Relaxed structures: MgSnO2

In MgSnO2, every Mg atom was replaced by Cu, Zn or Cd. Each began in the structure of MgSnO2, and the atoms and the lattice relaxed within its symmetry.

MgSnO2 (P4/nmm), unstable to distortion according to a learned potential, relaxed in PBE+D3(BJ) (VASP):
{"group": "P4/nmm", "origin": 2, "cell": {"a": 3.879, "c": 7.684}, "sites": [["Mg", "2c", 0.25, 0.25, 0.8665], ["O", "4f", 0.25, 0.75, 0.1954], ["Sn", "2c", 0.25, 0.25, 0.3449]]}

CuSnO2 (P4/nmm), unstable to distortion according to a learned potential, relaxed in PBE+D3(BJ) (VASP):
{"group": "P4/nmm", "origin": 2, "cell": {"a": 3.828, "c": 7.855}, "sites": [["Cu", "2c", 0.25, 0.25, 0.8495], ["O", "4f", 0.25, 0.75, 0.2009], ["Sn", "2c", 0.25, 0.25, 0.3477]]}

CdSnO2 (P4/nmm), unstable to distortion according to a learned potential, relaxed in PBE+D3(BJ) (VASP):
{"group": "P4/nmm", "origin": 2, "cell": {"a": 4.053, "c": 7.904}, "sites": [["Cd", "2c", 0.25, 0.25, 0.9049], ["O", "4f", 0.25, 0.75, 0.211], ["Sn", "2c", 0.25, 0.25, 0.3466]]}

CdSnO2 (P4/nmm), held on the lattice of MgSnO2, relaxed in PBE+D3(BJ) (VASP):
{"group": "P4/nmm", "origin": 2, "cell": {"a": 3.879, "c": 7.687}, "sites": [["Cd", "2c", 0.25, 0.25, 0.9212], ["O", "4f", 0.25, 0.75, 0.2148], ["Sn", "2c", 0.25, 0.25, 0.3596]]}
